Relaxed structures: ZrNb3C4

In ZrNb3C4, one C atom in 16 (next to 3 Nb and 3 Zr) was replaced by B or Si. All runs used one cell of 32 atoms, in which the atoms and the lattice relaxed.

ZrNb3C4 (R-3m), relaxed in r2SCAN (VASP):
{"group": "R-3m", "cell": {"a": 3.205, "c": 31.443}, "sites": [["C", "6c", 0, 0, 0.1259], ["C", "6c", 0, 0, 0.3778], ["Nb", "3b", 0, 0, 0.5], ["Nb", "6c", 0, 0, 0.2481], ["Zr", "3a", 0, 0, 0]]}

B substituting for C (next to 3 Nb and 3 Zr) in ZrNb3C4 (R-3m), 1 in 16, relaxed in r2SCAN (VASP):
{"group": "R3m", "cell": {"a": 6.42, "c": 31.53}, "sites": [["B", "3a", 0, 0, 0.6218], ["C", "3a", 0, 0, 0.1258], ["C", "3a", 0, 0, 0.3784], ["C", "3a", 0, 0, 0.8737], ["C", "9b", 0.0006, 0.5003, 0.874], ["C", "9b", 0.1667, 0.3335, 0.4592], ["C", "9b", 0.1668, 0.3336, 0.9554], ["C", "9b", 0.1671, 0.3342, 0.7114], ["Nb", "3a", 0, 0, 0.2483], ["Nb", "3a", 0, 0, 0.4999], ["Nb", "3a", 0, 0, 0.7521], ["Nb", "9b", 0.0012, 0.5006, 0.752], ["Nb", "9b", 0.1676, 0.3352, 0.5811], ["Nb", "9b", 0.1676, 0.3353, 0.8332], ["Zr", "3a", 0, 0, 0.9998], ["Zr", "9b", 0.0028, 0.5014, 0.0005]]}

B substituting for C (next to 3 Nb and 3 Zr) in ZrNb3C4 (R-3m), 1 in 16, relaxed in PBEsol (Quantum ESPRESSO):
{"group": "R3m", "cell": {"a": 6.369, "c": 31.283}, "sites": [["B", "3a", 0, 0, 0.6219], ["C", "3a", 0, 0, 0.1258], ["C", "3a", 0, 0, 0.3783], ["C", "3a", 0, 0, 0.8737], ["C", "9b", 0.0006, 0.5003, 0.8741], ["C", "9b", 0.1667, 0.3334, 0.4592], ["C", "9b", 0.1668, 0.3336, 0.9555], ["C", "9b", 0.167, 0.334, 0.7113], ["Nb", "3a", 0, 0, 0.2483], ["Nb", "3a", 0, 0, 0.4999], ["Nb", "3a", 0, 0, 0.7519], ["Nb", "9b", 0.0011, 0.5006, 0.7519], ["Nb", "9b", 0.1676, 0.3352, 0.8332], ["Nb", "9b", 0.1681, 0.3362, 0.581], ["Zr", "3a", 0, 0, 0.9998], ["Zr", "9b", 0.0033, 0.5017, 0.0006]]}

Si substituting for C (next to 3 Nb and 3 Zr) in ZrNb3C4 (R-3m), 1 in 16, relaxed in r2SCAN (VASP):
{"group": "R3m", "cell": {"a": 6.473, "c": 31.772}, "sites": [["C", "3a", 0, 0, 0.1261], ["C", "3a", 0, 0, 0.3799], ["C", "3a", 0, 0, 0.8711], ["C", "9b", 0.0013, 0.5006, 0.1258], ["C", "9b", 0.0026, 0.5013, 0.8734], ["C", "9b", 0.1669, 0.3339, 0.9554], ["C", "9b", 0.1675, 0.3351, 0.7121], ["Nb", "3a", 0, 0, 0.2481], ["Nb", "3a", 0, 0, 0.4996], ["Nb", "3a", 0, 0, 0.7528], ["Nb", "9b", 0.0007, 0.5004, 0.7524], ["Nb", "9b", 0.003, 0.5015, 0.4996], ["Nb", "9b", 0.1785, 0.357, 0.5785], ["Si", "3a", 0, 0, 0.6213], ["Zr", "3a", 0, 0, 0.9999], ["Zr", "9b", 0.0131, 0.5066, 0.0033]]}

Si substituting for C (next to 3 Nb and 3 Zr) in ZrNb3C4 (R-3m), 1 in 16, relaxed in PBEsol (Quantum ESPRESSO):
{"group": "R3m", "cell": {"a": 6.419, "c": 31.535}, "sites": [["C", "3a", 0, 0, 0.1199], ["C", "3a", 0, 0, 0.3739], ["C", "3a", 0, 0, 0.629], ["C", "9b", 0.0007, 0.5003, 0.8779], ["C", "9b", 0.0015, 0.5008, 0.1213], ["C", "9b", 0.1672, 0.3344, 0.7075], ["C", "9b", 0.1677, 0.3354, 0.9598], ["Nb", "3a", 0, 0, 0.0004], ["Nb", "3a", 0, 0, 0.2517], ["Nb", "3a", 0, 0, 0.7473], ["Nb", "9b", 0.0235, 0.5117, 0.2551], ["Nb", "9b", 0.1672, 0.3343, 0.081], ["Nb", "9b", 0.1674, 0.3349, 0.3338], ["Si", "3a", 0, 0, 0.8785], ["Zr", "3a", 0, 0, 0.5002], ["Zr", "9b", 0.1737, 0.3473, 0.8299]]}
